Relaxed structures: Rh3CoGa4

In Rh3CoGa4, a fraction x of the Co atoms was replaced by Cu. Every composition used one cell of 16 atoms with 2 of these sites, and the atoms and the lattice relaxed.

Rh6CoCuGa8 (I4/mmm), spin-polarized, relaxed in r2SCAN (VASP):
{"group": "I4/mmm", "cell": {"a": 4.22, "c": 23.954}, "sites": [["Co", "2b", 0, 0, 0.5], ["Cu", "2a", 0, 0, 0], ["Ga", "8g", 0, 0.5, 0.059], ["Ga", "8g", 0, 0.5, 0.1862], ["Rh", "4e", 0, 0, 0.1243], ["Rh", "4e", 0, 0, 0.251], ["Rh", "4e", 0, 0, 0.3777]]}

Rh3CuGa4 (P4/mmm), relaxed in r2SCAN (VASP):
{"group": "P4/mmm", "cell": {"a": 3.003, "c": 11.975}, "sites": [["Cu", "1a", 0, 0, 0], ["Ga", "2h", 0.5, 0.5, 0.121], ["Ga", "2h", 0.5, 0.5, 0.3731], ["Rh", "1b", 0, 0, 0.5], ["Rh", "2g", 0, 0, 0.2467]]}

Rh3CuGa4 (P4/mmm), relaxed in PBEsol (VASP):
{"group": "P4/mmm", "cell": {"a": 2.993, "c": 11.945}, "sites": [["Cu", "1a", 0, 0, 0], ["Ga", "2h", 0.5, 0.5, 0.1211], ["Ga", "2h", 0.5, 0.5, 0.3732], ["Rh", "1b", 0, 0, 0.5], ["Rh", "2g", 0, 0, 0.247]]}
